Relaxed structures: La3Y

Films of La3Y with (0001) faces were cut to different thicknesses. Each has the bulk's composition, and bare surfaces. The in-plane lattice was held at the bulk's, and all atoms relaxed.

The (0001) surface of La3Y (P63/mmc), 6.0 Å film, relaxed in PBE (Quantum ESPRESSO):
8
Lattice="7.506 0 0 -3.753 6.5004 0 0 0 15.9973" pbc="T T F"
La 0 2.167 6.588
La -1.876 5.417 6.588
La 1.876 5.417 6.588
Y 3.753 2.167 6.691
Y 0 4.334 9.307
La 1.877 1.084 9.409
La 5.629 1.084 9.409
La 3.753 4.333 9.409

The (0001) surface of La3Y (P63/mmc), 9.0 Å film, relaxed in PBE (Quantum ESPRESSO):
12
Lattice="7.506 0 0 -3.753 6.5004 0 0 0 18.9947" pbc="T T F"
La 0 2.18 6.55
Y 3.753 2.167 6.535
La -1.865 5.41 6.55
La 1.865 5.41 6.55
La 1.915 1.106 9.497
La 5.591 1.106 9.497
Y 0 4.334 9.497
La 3.753 4.289 9.497
La 0 2.18 12.445
La -1.865 5.41 12.445
La 1.865 5.41 12.445
Y 3.753 2.167 12.46

The (0001) surface of La3Y (P63/mmc), 12.0 Å film, relaxed in PBE (Quantum ESPRESSO):
16
Lattice="7.506 0 0 -3.753 6.5004 0 0 0 21.992" pbc="T T F"
Y 3.753 2.167 6.546
La 0 2.198 6.553
La -1.85 5.402 6.553
La 1.85 5.402 6.553
La 1.904 1.099 9.4
La 5.602 1.099 9.4
Y 0 4.334 9.414
La 3.753 4.302 9.4
La 0 2.199 12.592
Y 3.753 2.167 12.578
La -1.849 5.401 12.592
La 1.849 5.401 12.592
La 1.903 1.099 15.439
La 5.603 1.099 15.439
Y 0 4.334 15.446
La 3.753 4.303 15.439
